Relaxed structures: Cd7ZnS8

In Cd7ZnS8, one Cd atom in 14 (site 2 of 5) was replaced by Ga or In. All runs used one cell of 32 atoms, in which the atoms and the lattice relaxed.

Cd7ZnS8 (Amm2), relaxed in r2SCAN:
{"group": "Amm2", "cell": {"a": 4.102, "b": 8.23, "c": 23.295}, "sites": [["Cd", "2b", 0.5, 0, 0.1218], ["Cd", "2b", 0.5, 0, 0.6285], ["Cd", "2b", 0.5, 0, 0.8754], ["Cd", "4d", 0, 0.2409, 0.2533], ["Cd", "4d", 0, 0.2421, 0.4969], ["S", "2a", 0, 0, 0.0573], ["S", "2a", 0, 0, 0.322], ["S", "2a", 0, 0, 0.5641], ["S", "2a", 0, 0, 0.812], ["S", "4e", 0.5, 0.2355, 0.4326], ["S", "4e", 0.5, 0.2434, 0.1889], ["Zn", "2b", 0.5, 0, 0.3754]]}

Cd7ZnS8 (Amm2), relaxed in PBEsol:
{"group": "Amm2", "cell": {"a": 4.068, "b": 8.156, "c": 23.086}, "sites": [["Cd", "2b", 0.5, 0, 0.1219], ["Cd", "2b", 0.5, 0, 0.6283], ["Cd", "2b", 0.5, 0, 0.8753], ["Cd", "4d", 0, 0.2411, 0.2532], ["Cd", "4d", 0, 0.2425, 0.497], ["S", "2a", 0, 0, 0.0575], ["S", "2a", 0, 0, 0.3218], ["S", "2a", 0, 0, 0.5641], ["S", "2a", 0, 0, 0.812], ["S", "4e", 0.5, 0.2359, 0.4327], ["S", "4e", 0.5, 0.2436, 0.1889], ["Zn", "2b", 0.5, 0, 0.3753]]}

Ga substituting for Cd (site 2 of 5) in Cd7ZnS8 (Amm2), 1 in 14, relaxed in r2SCAN:
32
Lattice="8.211 0 0 0 -8.2269 0 -4.1055 4.1134 -11.5965" pbc="T T T"
Cd -4.077 -2.009 -11.543
Cd -0.028 -2.009 -11.543
Cd -4.077 2.009 -11.543
Cd -0.028 2.009 -11.543
S 2.053 -1.959 -10.081
S 2.053 1.959 -10.081
S -2.053 -1.96 -10.012
S -2.053 1.96 -10.012
Zn 2.053 0 -8.762
Cd 2.053 -4.113 -8.713
Zn -2.053 0 -8.713
Cd -2.053 -4.113 -8.621
S 0.016 0 -7.489
S 4.089 0 -7.489
S 0.037 -4.113 -7.179
S 4.068 -4.113 -7.179
Cd 0.011 -1.952 -5.857
Cd 4.094 -1.952 -5.857
Cd 0.011 1.952 -5.857
Cd 4.094 1.952 -5.857
S 6.158 -6.226 -4.383
S 6.158 -2.001 -4.383
S 2.053 -6.351 -4.262
S 2.053 -1.876 -4.262
Cd 2.053 -4.113 -2.954
Cd 6.158 -4.113 -2.984
Ga 2.053 0 -2.842
Cd 6.158 0 -2.83
S -0.003 -4.113 -1.489
S 4.109 -4.113 -1.489
S 0.14 0 -1.463
S 3.966 0 -1.463

Ga substituting for Cd (site 2 of 5) in Cd7ZnS8 (Amm2), 1 in 14, relaxed in PBEsol:
32
Lattice="8.1388 0 0 0 -8.1533 0 -4.0694 4.0767 -11.5048" pbc="T T T"
Cd -4.041 -1.993 -11.451
Cd -0.028 -1.993 -11.451
Cd -4.041 1.993 -11.451
Cd -0.028 1.993 -11.451
S 2.035 -1.945 -10.004
S 2.035 1.945 -10.004
S -2.035 -1.947 -9.935
S -2.035 1.947 -9.935
Zn 2.035 0 -8.691
Cd -2.035 -4.077 -8.553
Cd 2.035 -4.077 -8.645
Zn -2.035 0 -8.641
S 0.016 0 -7.426
S 4.053 0 -7.426
S 0.037 -4.077 -7.125
S 4.032 -4.077 -7.125
Cd 0.011 -1.936 -5.811
Cd 4.059 -1.936 -5.811
Cd 0.011 1.936 -5.811
Cd 4.059 1.936 -5.811
S 6.104 -6.166 -4.349
S 6.104 -1.988 -4.349
S 2.035 -6.28 -4.236
S 2.035 -1.873 -4.236
Cd 6.104 -4.077 -2.957
Cd 2.035 -4.077 -2.922
Ga 2.035 0 -2.821
Cd 6.104 0 -2.817
S -0.005 -4.077 -1.474
S 4.074 -4.077 -1.474
S 0.125 0 -1.446
S 3.944 0 -1.446

In substituting for Cd (site 2 of 5) in Cd7ZnS8 (Amm2), 1 in 14, relaxed in r2SCAN:
32
Lattice="8.2385 0 0 0 -8.2607 0 -4.1193 4.1303 -11.6831" pbc="T T T"
Cd 0.005 -1.982 -11.592
Cd 4.114 -1.982 -11.592
Cd 0.005 1.982 -11.592
Cd 4.114 1.982 -11.592
S -2.06 -1.943 -10.108
S 2.06 -1.941 -10.097
S -2.06 1.943 -10.108
S 2.06 1.941 -10.097
Cd -2.06 -4.13 -8.775
Cd 2.06 -4.13 -8.775
Zn -2.06 0 -8.776
Zn 2.06 0 -8.764
S -0.003 0 -7.526
S 4.122 0 -7.526
S 0.002 -4.13 -7.299
S 4.118 -4.13 -7.299
Cd -0.019 -1.994 -5.938
Cd 4.139 -1.994 -5.938
Cd -0.019 1.994 -5.938
Cd 4.139 1.994 -5.938
S 2.06 -6.25 -4.416
S 6.179 -6.242 -4.418
S 2.06 -2.011 -4.416
S 6.179 -2.018 -4.418
Cd 2.06 -4.13 -2.968
Cd 6.179 -4.13 -3
Cd 6.179 0 -2.878
In 2.06 0 -2.842
S -0.006 -4.13 -1.497
S 4.125 -4.13 -1.497
S -0.01 0 -1.339
S 4.129 0 -1.339

In substituting for Cd (site 2 of 5) in Cd7ZnS8 (Amm2), 1 in 14, relaxed in PBEsol:
32
Lattice="8.1692 0 0 0 -8.1868 0 -4.0846 4.0934 -11.5806" pbc="T T T"
Cd 0.004 -1.967 -11.492
Cd 4.081 -1.967 -11.492
Cd 0.004 1.967 -11.492
Cd 4.081 1.967 -11.492
S -2.042 -1.93 -10.021
S 2.042 -1.928 -10.012
S -2.042 1.93 -10.021
S 2.042 1.928 -10.012
Cd -2.042 -4.093 -8.695
Cd 2.042 -4.093 -8.699
Zn -2.042 0 -8.695
Zn 2.042 0 -8.686
S -0.003 0 -7.456
S 4.087 0 -7.456
S 0.003 -4.093 -7.235
S 4.082 -4.093 -7.235
Cd -0.02 -1.977 -5.884
Cd 4.105 -1.977 -5.884
Cd -0.02 1.977 -5.884
Cd 4.105 1.977 -5.884
S 2.042 -6.185 -4.381
S 6.127 -6.183 -4.379
S 2.042 -2.002 -4.381
S 6.127 -2.004 -4.379
Cd 6.127 -4.093 -2.97
Cd 2.042 -4.093 -2.934
Cd 6.127 0 -2.859
In 2.042 0 -2.82
S -0.007 -4.093 -1.482
S 4.092 -4.093 -1.482
S -0.016 0 -1.329
S 4.1 0 -1.329
